Computed properties of LuSnSbTe4 (R3m)

This crystal was derived from ScSnSbTe4 (R3m; itself made from SnSb2Te4 by substitution) by replacing Sc by Lu.

Our DFT code relaxed the cell in r2SCAN+rVV10, with our DFT code's soft PAW datasets, plane waves to 500 eV, Gaussian smearing of 0.1 eV. That geometry also served for the hybrid HSE06 (our DFT code). A copy was also relaxed with rVV10 (our DFT code).

Computing times, on virtual CPUs of a shared AMD EPYC server
Method | k-points | One run
r2SCAN+rVV10 (our DFT code) | 10×10×10 | 4 min on 2 CPUs
r2SCAN+rVV10 (VASP) | 10×10×10 | not given
rVV10 (our DFT code) | 10×10×10 | 4.3 min on 1 CPU
r2SCAN (VASP) | 10×10×10 | not given
HSE06 (our DFT code) | 10×10×10 | 3.1 min on 16 CPUs
One run is the wall time to compute the 7-atom cell from scratch, at fixed geometry with those k-points, plus any analysis of its bands, orbitals and charges, which differs between methods.

Spin-orbit coupling is left out of the properties listed below, though the crystal holds Sb and Te.

Property | r2SCAN+rVV10 | HSE06 | rVV10
Band gap (eV) | 0.51 | 0.66 | 0.43
Formation energy (eV/atom) | −0.661 | n/a | −0.566
Volume per atom (Å³) | 32.30 | n/a | 33.74
Harmonic-mean electron mass (m_e) | 0.232 | 0.225 | 0.189
Harmonic-mean hole mass (m_e) | 0.48 | 0.37 | 0.51

In r2SCAN+rVV10 the gap is indirect; the valence edge is mainly Te p; the conduction edge is mainly Sb p and Te p. In VASP, r2SCAN+rVV10 gives a harmonic-mean hole mass of 0.54 m_e.

{"space_group": "R3m (No. 160, hexagonal axes)", "abc_angstrom": [4.32, 4.32, 41.968], "angles": [90, 90, 120], "sites": [["Lu", "3a", 0, 0, 0.4258], ["Sn", "3a", 0, 0, 0.9986], ["Sb", "3a", 0, 0, 0.5731], ["Te", "3a", 0, 0, 0.1303], ["Te", "3a", 0, 0, 0.8678], ["Te", "3a", 0, 0, 0.2895], ["Te", "3a", 0, 0, 0.7149]]}

Lu has 6 Te at 2.96 to 3.11 Å; Sn has 6 Te at 3.07 to 3.25 Å; Sb has 6 Te at 2.98 to 3.25 Å.